Orthorhombic La3Y3Zn3AlGa2 from first principles

This crystal was built from LaYZnAl (F-43m) by replacing 66.7% of the Al by Ga in an ordered pattern.

How was it computed?
The geometry is from r2SCAN (500 eV cutoff) under symmetry constraints. Values from the hybrid HSE06, PBEsol and the hybrid HISS+SOC follow a separate relaxation.

Computing times, on virtual CPUs of a shared AMD EPYC server
Method | k-points | One run
r2SCAN | 6×6×6 | 3 min on 1 CPU
PBEsol | 6×6×6 | 1.8 min on 1 CPU
HSE06 | 6×6×6 | 85 s on 12 CPUs
HISS+SOC | 6×6×6 | 10 min on 16 CPUs
One run is the wall time to compute the 12-atom cell from scratch, at fixed geometry with those k-points, plus any analysis of its bands, orbitals and charges, which differs between methods.

HSE06 tends to make a metal's bands too wide and its moments too large, so a GGA is often nearer to measurement. HISS+SOC tends to make a metal's bands too wide and its moments too large, so a GGA is often nearer to measurement. HISS is a doubly range-separated hybrid on PBE, with exact exchange only at middle range. The density of states is a broadened average over interpolated bands, and can be 20% or more from the value at the Fermi level itself.

Where are the atoms?
The crystal is orthorhombic (Imm2). Its primitive cell in extended XYZ format, in Å:
12
Lattice="0 3.6807 3.6807 7.3627 0 0 3.6813 3.6868 -7.3674" pbc="T T T"
Ga 1.834 1.842 1.839
Ga 9.197 5.524 -1.843
Al 5.53 1.842 -1.842
Zn 5.532 1.901 1.779
Zn 5.532 5.464 -1.783
Zn 1.826 1.842 -1.842
Y 7.351 7.361 -3.68
Y 3.67 3.691 -3.691
Y 7.389 3.683 -0.002
La 3.69 7.346 -3.665
La 7.371 3.706 -3.706
La 3.66 3.683 -0.002

What does the calculation predict?
Formation energy (eV/atom): r2SCAN gives −0.474, HSE06 gives −0.495, PBEsol gives −0.422
Volume per atom (Å³): r2SCAN gives 24.96, HSE06 gives 25.16, PBEsol gives 23.95, HISS+SOC gives 25.15
Bulk modulus (GPa): PBEsol gives 61
Density of states within 0.4 eV of E_F (states/eV per atom): r2SCAN gives 0.69, HSE06 gives 0.56, PBEsol gives 0.79, HISS+SOC gives 0.53
Shear modulus (GPa): PBEsol gives 34
Debye temperature from elasticity (K): PBEsol gives 271

It has no band gap in r2SCAN, and the states at the Fermi level are mainly Y d and La d. It has none in HSE06 or HISS+SOC either.

What is known of its stability?
At 0 K, r2SCAN finds no imaginary vibration at the zone centre.